Computed properties of Sn4SOSeTe (Pm)

This crystal was built from Ge4S2SeTe (Pm; itself made from GeSe by substitution) by replacing 50% of the S by O in an ordered pattern, then replacing Ge by Sn.

Method
We optimised the atoms and lattice with plane-wave rVV10 in our DFT code, keeping the symmetry. We then ran the hybrid HSE06@PBE (GPAW) on the result.

Computing times, on virtual CPUs of a shared Intel Xeon (Granite Rapids) server
Method | k-points | One run
rVV10 (our DFT code) | 5×7×3 | 2.7 min on 1 CPU
HSE06@PBE (GPAW) | 3×4×2 | not given
One run is the wall time to compute the 8-atom cell from scratch, at fixed geometry with those k-points, plus any analysis of its bands, orbitals and charges, which differs between methods.

Spin-orbit coupling is left out of the properties listed below, though the crystal holds Te. The formation energy's elemental references include the S8 molecule. The geometry comes from the rVV10 functional, which tends to make lattice constants too large, by up to about 3%.

Structure
The crystal is monoclinic (Pm). Its primitive cell in POSCAR format:
Sn4SOSeTe
1.0
4.9106 0 -0.2109
0 4.0332 0
-0.4951 0 11.3827
O S Sn Se Te
1 1 4 1 1
Direct
0.5972 0.5 0.8095
0.0495 0 0.6687
0.0303 0.5 0.1173
0.7898 0 0.8676
0.6467 0 0.4031
0.3946 0.5 0.6361
0.0221 0.5 0.362
0.4698 0 0.1357

Properties
Property | Method and value
Band gap (eV) | rVV10 gives 0.25, HSE06@PBE gives 0.47
Formation energy (eV/atom) | rVV10 gives −0.597
Volume per atom (Å³) | rVV10 gives 28.13